Relaxed structures: VPd3

In VPd3, a fraction x of the V atoms was replaced by Ta. Every composition used one cell of 12 atoms with 3 of these sites, and the atoms and the lattice relaxed.

VPd3 (R-3m), spin-polarized, relaxed in r2SCAN:
{"group": "R-3m", "cell": {"a": 5.485, "c": 6.72}, "sites": [["Pd", "9e", 0, 0.5, 0], ["V", "3a", 0, 0, 0]]}

VPd3 (started in R-3m), spin-polarized, relaxed in PBEsol:
{"group": "Pm-3m", "cell": {"a": 3.838}, "sites": [["Pd", "3c", 0, 0.5, 0.5], ["V", "1a", 0, 0, 0]]}

VPd3 (R-3m), spin-polarized, relaxed in HSE06 (doubtful):
{"group": "R-3m", "cell": {"a": 5.524, "c": 6.754}, "sites": [["Pd", "9e", 0, 0.5, 0], ["V", "3a", 0, 0, 0]]}

TaV2Pd9 (P-3m1), spin-polarized, relaxed in PBEsol:
{"group": "P-3m1", "cell": {"a": 5.473, "c": 6.698}, "sites": [["Pd", "3e", 0, 0.5, 0], ["Pd", "6i", 0.1665, 0.3329, 0.3332], ["Ta", "1a", 0, 0, 0], ["V", "2d", "1/3", "2/3", 0.6713]]}

TaV2Pd9 (P-3m1), spin-polarized, relaxed in HSE06:
{"group": "P-3m1", "cell": {"a": 5.528, "c": 6.768}, "sites": [["Pd", "3e", 0, 0.5, 0], ["Pd", "6i", 0.1656, 0.3312, 0.3311], ["Ta", "1a", 0, 0, 0], ["V", "2d", "1/3", "2/3", 0.6676]]}

Ta2VPd9 (P-3m1), spin-polarized, relaxed in PBEsol:
{"group": "P-3m1", "cell": {"a": 5.515, "c": 6.733}, "sites": [["Pd", "3e", 0, 0.5, 0], ["Pd", "6i", 0.1677, 0.3354, 0.335], ["Ta", "2d", "1/3", "2/3", 0.667], ["V", "1a", 0, 0, 0]]}

Ta2VPd9 (P-3m1), spin-polarized, relaxed in HSE06:
{"group": "P-3m1", "cell": {"a": 5.556, "c": 6.766}, "sites": [["Pd", "3e", 0, 0.5, 0], ["Pd", "6i", 0.1689, 0.3378, 0.337], ["Ta", "2d", "1/3", "2/3", 0.6671], ["V", "1a", 0, 0, 0]]}

TaPd3 (R-3m), relaxed in r2SCAN:
{"group": "R-3m", "cell": {"a": 5.568, "c": 6.83}, "sites": [["Pd", "9e", 0, 0.5, 0], ["Ta", "3a", 0, 0, 0]]}

TaPd3 (R-3m), relaxed in PBEsol:
{"group": "R-3m", "cell": {"a": 5.536, "c": 6.789}, "sites": [["Pd", "9e", 0, 0.5, 0], ["Ta", "3a", 0, 0, 0]]}
